Relaxed structures: Sn2CGe

Hydrostatic pressure was applied to Sn2CGe. The atoms and the lattice relaxed at each pressure.

Sn2CGe (Pm), unstable to distortion according to a learned potential, relaxed in PBEsol (GPAW):
{"group": "Pm", "cell": {"a": 6.302, "b": 2.79, "c": 8.856, "beta": 99.63}, "sites": [["C", "1a", 0.8157, 0, 0.5034], ["C", "1b", 0.7228, 0.5, 0.5353], ["Ge", "1a", 0.143, 0, 0.6307], ["Ge", "1b", 0.5922, 0.5, 0.7349], ["Sn", "1a", 0.897, 0, 0.2574], ["Sn", "1a", 0.9953, 0, 0.9198], ["Sn", "1b", 0.3656, 0.5, 0.3716], ["Sn", "1b", 0.4684, 0.5, 0.0468]]}

Sn2CGe (Pm), at 3 GPa, relaxed in PBEsol (GPAW):
{"group": "Pm", "cell": {"a": 6.173, "b": 2.773, "c": 8.726, "beta": 99.48}, "sites": [["C", "1a", 0.8181, 0, 0.504], ["C", "1b", 0.7206, 0.5, 0.5347], ["Ge", "1a", 0.148, 0, 0.632], ["Ge", "1b", 0.59, 0.5, 0.7376], ["Sn", "1a", 0.8961, 0, 0.2544], ["Sn", "1a", 0.9951, 0, 0.9198], ["Sn", "1b", 0.365, 0.5, 0.3711], ["Sn", "1b", 0.467, 0.5, 0.0464]]}

Sn2CGe (Pm), at 6 GPa, relaxed in PBEsol (GPAW):
{"group": "Pm", "cell": {"a": 6.08, "b": 2.759, "c": 8.603, "beta": 99.44}, "sites": [["C", "1a", 0.8201, 0, 0.5044], ["C", "1b", 0.7186, 0.5, 0.534], ["Ge", "1a", 0.1519, 0, 0.6324], ["Ge", "1b", 0.5892, 0.5, 0.7403], ["Sn", "1a", 0.8952, 0, 0.2516], ["Sn", "1a", 0.9954, 0, 0.9196], ["Sn", "1b", 0.3636, 0.5, 0.3713], ["Sn", "1b", 0.4661, 0.5, 0.0464]]}

Sn2CGe (Pm), at 12 GPa, relaxed in PBEsol (GPAW):
{"group": "Pm", "cell": {"a": 5.891, "b": 2.756, "c": 8.374, "beta": 99.51}, "sites": [["C", "1a", 0.8257, 0, 0.5065], ["C", "1b", 0.7177, 0.5, 0.5326], ["Ge", "1a", 0.1638, 0, 0.6335], ["Ge", "1b", 0.5871, 0.5, 0.7451], ["Sn", "1a", 0.8915, 0, 0.2453], ["Sn", "1a", 0.9936, 0, 0.9168], ["Sn", "1b", 0.3599, 0.5, 0.3736], ["Sn", "1b", 0.4607, 0.5, 0.0466]]}
